Crystal record: PdPtGe (Amm2)

The starting structure is that of Pd2Ge (P-62m), with half of the Pd replaced by Pt in one ordered arrangement.

Method
Structure relaxed by PBEsol in the program VASP. Relaxed separately: the machine-learned potential PET-MAD-S 1.6.

Computing times, on virtual CPUs of a shared server
Method | k-points | One run
PBEsol (VASP) | 8×5×5 | 3.8 min on 1 CPU
LAK (VASP) | 8×5×5 | 2.8 min on 4 CPUs
PET-MAD-S 1.6 | n/a | under 1 s on 1 CPU
One run is the wall time to compute the 9-atom cell from scratch, at fixed geometry with those k-points, plus any analysis of its bands, orbitals and charges, which differs between methods.

The density of states is a broadened average over interpolated bands, and can be 20% or more from the value at the Fermi level itself. The k-mesh alone can make changes of about 3% in the density of states, so its trend here is hardly resolved.

Structure
The crystal is orthorhombic (Amm2). Its primitive cell in JSON:
{"lattice_angstrom": [[0.0, -0.001, 3.5485], [5.7131, 3.3302, 0.0009], [-5.7131, 3.3302, 0.0009]], "species": ["Ge", "Ge", "Ge", "Pd", "Pd", "Pd", "Pt", "Pt", "Pt"], "fractional": [[0.0, 0.6624, 0.3356], [0.0, 0.3356, 0.6624], [0.5, 0.0021, 0.0021], [0.5, 0.9962, 0.6079], [0.5, 0.6079, 0.9962], [0.0, 0.7356, 0.7356], [0.5, 0.3947, 0.3947], [0.0, 0.2698, 0.9957], [0.0, 0.9957, 0.2698]]}

Stability
At 0 K, PBEsol finds no imaginary vibration at the zone centre.

Properties
Property | Method and value
Formation energy (eV/atom) | PBEsol gives −0.495, PET-MAD-S 1.6 gives −0.469
Volume per atom (Å³) | PBEsol gives 15.00, PET-MAD-S 1.6 gives 15.33
Bulk modulus (GPa) | PET-MAD-S 1.6 gives 165
Density of states at E_F (states/eV per atom) | PBEsol gives 0.24
Highest phonon at Γ (cm⁻¹) | PBEsol gives 252, PET-MAD-S 1.6 gives 236

It has no band gap in PBEsol.